Crystal record: Ni3B (R-3c)

Ni3B was modelled from Ni3C (R-3c) by replacing C by B.

How was it computed?
VASP relaxed the cell in PBE, with PBE PAW potentials (B, Ni), a 520 eV cutoff, Gaussian smearing of 0.1 eV. A copy was also relaxed with the machine-learned potential SevenNet-0.

Computing times, on virtual CPUs of a shared server
Method | k-points | One run
PBE (VASP) | 10×10×10 | not given
TPSS (Quantum ESPRESSO) | 10×10×10 | 7.2 min on 12 CPUs
SevenNet-0 | n/a | under 1 s on 1 CPU
One run is the wall time to compute the 8-atom cell from scratch, at fixed geometry with those k-points, plus any analysis of its bands, orbitals and charges, which differs between methods.

The density of states is a broadened average over interpolated bands, and can be 20% or more from the value at the Fermi level itself. The orbitals' densities at the program's own Fermi level add up to more than the PBE density of states. Two such values in three are over 10% too low, and some by half. The properties listed below are for a state with no moment on Ni.

Where are the atoms?
data_Ni3B
_symmetry_space_group_name_H-M 'R-3c'
_symmetry_Int_Tables_number 167
_cell_length_a 4.597
_cell_length_b 4.597
_cell_length_c 13.301
_cell_angle_alpha 90
_cell_angle_beta 90
_cell_angle_gamma 120
loop_
_atom_site_label
_atom_site_fract_x
_atom_site_fract_y
_atom_site_fract_z
B1 0 0 0
Ni1 0 0.6865 0.25

What is known of its stability?
At 0 K, local-orbital PW91 in the program SIESTA finds no imaginary vibration at the zone centre.

What does the calculation predict?
Property | PBE | SevenNet-0
Formation energy (eV/atom) | −0.103 | −0.159
Volume per atom (Å³) | 10.14 | 9.98
Bulk modulus (GPa) | n/a | 184
Density of states at E_F (states/eV per atom) | 0.46 | n/a
Highest phonon at Γ (cm⁻¹) | n/a | 598

It has no band gap in PBE, and the states at the Fermi level are mainly Ni d.